Relaxed structures: MoReS3Se

In MoReS3Se, one Se atom in 4 was replaced by As or Sb. All runs used one cell of 24 atoms, in which the atoms and the lattice relaxed.

As substituting for Se in MoReS3Se (P3m1), 1 in 4, relaxed in PBE+D3(BJ) (doubtful: the cells may differ in a second way, such as a distortion that only some of them made, so their differences needn't come from the stated change):
{"group": "P3m1", "cell": {"a": 6.285, "c": 12.301}, "sites": [["As", "1a", 0, 0, 0.1217], ["Mo", "1a", 0, 0, 0.7476], ["Mo", "3d", 0.0005, 0.5003, 0.7477], ["Re", "1c", "2/3", "1/3", 0.2591], ["Re", "3d", 0.1796, 0.3592, 0.2599], ["S", "1a", 0, 0, 0.3723], ["S", "1c", "2/3", "1/3", 0.6205], ["S", "1c", "2/3", "1/3", 0.8751], ["S", "3d", 0.1666, 0.3331, 0.8756], ["S", "3d", 0.1666, 0.3333, 0.6199], ["S", "3d", 0.5038, 0.0075, 0.3877], ["Se", "3d", 0.5016, 0.0033, 0.1104]]}

Sb substituting for Se in MoReS3Se (P3m1), 1 in 4, relaxed in PBE+D3(BJ) (doubtful: the cells may differ in a second way, such as a distortion that only some of them made, so their differences needn't come from the stated change):
{"group": "P3m1", "cell": {"a": 6.305, "c": 12.412}, "sites": [["Mo", "1a", 0, 0, 0.7464], ["Mo", "3d", 0, 0.5, 0.7462], ["Re", "1c", "2/3", "1/3", 0.2614], ["Re", "3d", 0.1805, 0.361, 0.2644], ["S", "1a", 0, 0, 0.3726], ["S", "1c", "2/3", "1/3", 0.6204], ["S", "1c", "2/3", "1/3", 0.8728], ["S", "3d", 0.1665, 0.333, 0.6199], ["S", "3d", 0.1671, 0.3341, 0.8726], ["S", "3d", 0.5043, 0.0085, 0.3894], ["Sb", "1a", 0, 0, 0.1051], ["Se", "3d", 0.5014, 0.0029, 0.1146]]}
